Relaxed structures: CoNiSi2

Films of CoNiSi2 with (010) faces were cut to different thicknesses. Each has the bulk's composition, and bare surfaces. Indices refer to the conventional cell of the ordered crystal (Pmn21). The in-plane lattice was held at the bulk's, and all atoms relaxed.

CoNiSi2 (Pmn21), relaxed in PBE (VASP):
{"group": "Pmn2_1", "cell": {"a": 3.167, "b": 5.214, "c": 5.796}, "sites": [["Co", "2a", 0, 0.7549, 0.8057], ["Ni", "2a", 0, 0.2568, 0.6927], ["Si", "2a", 0, 0.4309, 0.0732], ["Si", "2a", 0, 0.9372, 0.4283]]}

The (010) surface of CoNiSi2 (Pmn21), 5.2 Å film, relaxed in PBE (VASP):
8
Lattice="5.7961 0 0 0 3.1667 0 0 0 17.4929" pbc="T T F"
Si 2.493 1.583 6.581
Ni 4.644 1.583 7.402
Co 1.13 0 7.463
Si 3.325 0 8.404
Si 0.427 1.583 9.089
Co 4.028 1.583 10.03
Ni 1.746 0 10.091
Si 5.391 0 10.912

The (010) surface of CoNiSi2 (Pmn21), 5.2 Å film, relaxed in LDA (SIESTA):
8
Lattice="5.6837 0 0 0 3.1128 0 0 0 17.4929" pbc="T T F"
Si 2.438 1.556 6.59
Ni 4.573 1.556 7.418
Co 1.081 0 7.477
Si 3.275 0 8.404
Si 0.434 1.556 9.089
Co 3.923 1.556 10.016
Ni 1.731 0 10.075
Si 5.279 0 10.903

The (010) surface of CoNiSi2 (Pmn21), 10.4 Å film, relaxed in PBE (VASP):
16
Lattice="5.7961 0 0 0 3.1667 0 0 0 22.7061" pbc="T T F"
Si 2.485 1.583 6.598
Ni 4.651 1.583 7.387
Co 1.129 0 7.496
Si 3.348 0 8.376
Si 0.395 1.583 9.059
Co 4.015 1.583 10.036
Ni 1.789 0 10.07
Si 5.374 0 10.981
Si 2.476 1.583 11.725
Ni 4.687 1.583 12.636
Co 1.117 0 12.67
Si 3.293 0 13.647
Si 0.45 1.583 14.33
Co 4.027 1.583 15.21
Ni 1.753 0 15.319
Si 5.383 0 16.108

The (010) surface of CoNiSi2 (Pmn21), 10.4 Å film, relaxed in LDA (SIESTA):
16
Lattice="5.6837 0 0 0 3.1128 0 0 0 22.7061" pbc="T T F"
Si 2.424 1.556 6.643
Ni 4.577 1.556 7.436
Co 1.086 0 7.554
Si 3.299 0 8.416
Si 0.392 1.556 9.101
Ni 1.762 0 10.088
Co 3.93 1.556 10.053
Si 5.264 0 10.988
Si 2.423 1.556 11.718
Ni 4.604 1.556 12.618
Co 1.088 0 12.653
Si 3.234 0 13.605
Si 0.457 1.556 14.29
Co 3.928 1.556 15.152
Ni 1.735 0 15.27
Si 5.266 0 16.063

The (010) surface of CoNiSi2 (Pmn21), 15.6 Å film, relaxed in PBE (VASP):
24
Lattice="5.7961 0 0 0 3.1667 0 0 0 27.9192" pbc="T T F"
Si 2.48 1.583 6.606
Ni 4.646 1.583 7.392
Co 1.126 0 7.495
Si 3.348 0 8.378
Si 0.399 1.583 9.049
Co 4.02 1.583 10.046
Ni 1.789 0 10.075
Si 5.381 0 10.977
Si 2.469 1.583 11.71
Ni 4.68 1.583 12.625
Co 1.127 0 12.688
Si 3.311 0 13.624
Si 0.413 1.583 14.296
Co 4.025 1.583 15.231
Ni 1.782 0 15.294
Si 5.367 0 16.209
Si 2.483 1.583 16.942
Ni 4.687 1.583 17.844
Co 1.121 0 17.873
Si 3.297 0 18.87
Si 0.45 1.583 19.541
Co 4.024 1.583 20.424
Ni 1.748 0 20.527
Si 5.378 0 21.313

The (010) surface of CoNiSi2 (Pmn21), 15.6 Å film, relaxed in LDA (SIESTA):
24
Lattice="5.6837 0 0 0 3.1128 0 0 0 27.9192" pbc="T T F"
Si 2.421 1.556 6.684
Ni 4.572 1.556 7.478
Co 1.082 0 7.589
Si 3.297 0 8.455
Si 0.397 1.556 9.13
Ni 1.762 0 10.13
Co 3.936 1.556 10.097
Si 5.272 0 11.022
Si 2.416 1.556 11.743
Ni 4.596 1.556 12.641
Co 1.097 0 12.709
Si 3.254 0 13.625
Si 0.412 1.556 14.294
Co 3.939 1.556 15.211
Ni 1.754 0 15.278
Si 5.258 0 16.176
Si 2.43 1.556 16.897
Co 1.094 0 17.822
Ni 4.604 1.556 17.789
Si 3.239 0 18.79
Si 0.455 1.556 19.465
Co 3.924 1.556 20.331
Ni 1.73 0 20.441
Si 5.263 0 21.235
